Relaxed structures: SnSSe

In a sheet of SnSSe, every Sn atom was replaced by Ge, Zr or Hf. Each began in the structure of SnSSe, and the atoms and the in-plane lattice relaxed within its symmetry.

A sheet of GeSSe, relaxed in PBEsol (Quantum ESPRESSO):
6
Lattice="3.4743 0 0 0 6.0298 0 0 0 16.0695" pbc="T T F"
Se 0 4.019 6.496
S 1.737 1.017 6.675
Ge 0 0 8.035
Ge 1.737 3.015 8.035
S 1.737 5.013 9.395
Se 0 2.011 9.574

A sheet of ZrSSe, relaxed in PBEsol (Quantum ESPRESSO):
6
Lattice="3.6821 0 0 0 6.3744 0 0 0 16.3031" pbc="T T F"
Se 0 4.245 6.533
S 1.841 1.067 6.74
Zr 0 0 8.152
Zr 1.841 3.187 8.152
S 1.841 5.307 9.563
Se 0 2.13 9.77

A sheet of HfSSe, relaxed in PBEsol (Quantum ESPRESSO):
6
Lattice="3.6502 0 0 0 6.317 0 0 0 16.2908" pbc="T T F"
Se 0 4.206 6.533
S 1.825 1.058 6.741
Hf 0 0 8.145
Hf 1.825 3.158 8.145
S 1.825 5.259 9.55
Se 0 2.111 9.758

A sheet of ZrSSe, held on the lattice of SnSSe, relaxed in PBEsol (Quantum ESPRESSO):
6
Lattice="3.7294 0 0 0 6.4442 0 0 0 16.2462" pbc="T T F"
Se 0 4.29 6.524
S 1.865 1.078 6.733
Zr 0 0 8.123
Zr 1.865 3.222 8.123
S 1.865 5.366 9.513
Se 0 2.154 9.722
